Computed properties of Pb2Sc2Se5 (P-3m1)

Pb2Sc2Se5 was built from Pb2Bi2Se5 (P-3m1) by replacing Bi by Sc.

How was it computed?
The DFT code relaxed the cell in rVV10, with the DFT code's soft PAW datasets, plane waves to 420 eV, Gaussian smearing of 0.02 eV. That geometry also served for the hybrid HSE06. A copy was also relaxed with r2SCAN+rVV10.

Computing times, on virtual CPUs of a shared Intel Xeon (Granite Rapids) server
Method | k-points | One run
rVV10 | 7×7×2 | 57 s on 1 CPU
r2SCAN+rVV10 | 7×7×2 | 42 s on 1 CPU
HSE06 | 4×4×1 | 2.3 min on 1 CPU
One run is the wall time to compute the 9-atom cell from scratch, at fixed geometry with those k-points, plus any analysis of its bands, orbitals and charges, which differs between methods.

Spin-orbit coupling is left out of the properties listed below, though the crystal holds Pb. The geometry comes from the rVV10 functional, which tends to make lattice constants too large, by up to about 3%.

Where are the atoms?
The crystal is trigonal, P-3m1 (No. 164), with a = 4.102 Å, c = 16.843 Å. Its sites are Se 2d (1/3, 2/3, 0.4080), 2d (2/3, 1/3, 0.2327), 1a (0, 0, 0); Pb 2d (1/3, 2/3, 0.1149); Sc 2c (0, 0, 0.3350). Sc has 6 Se at 2.67 to 2.93 Å; Pb has 6 Se at 3.06 to 3.09 Å.

What does the calculation predict?
Band gap (eV): rVV10 gives 0.30, HSE06 gives 0.75, r2SCAN+rVV10 gives 0.52
Formation energy (eV/atom): rVV10 gives −1.114, r2SCAN+rVV10 gives −1.316
Volume per atom (Å³): rVV10 gives 27.27, r2SCAN+rVV10 gives 26.33
Harmonic-mean electron mass (m_e): rVV10 gives 1.047, r2SCAN+rVV10 gives 1.082
Harmonic-mean hole mass (m_e): rVV10 gives 0.39, r2SCAN+rVV10 gives 0.40

In rVV10 the gap is indirect; the valence edge is mainly Se p.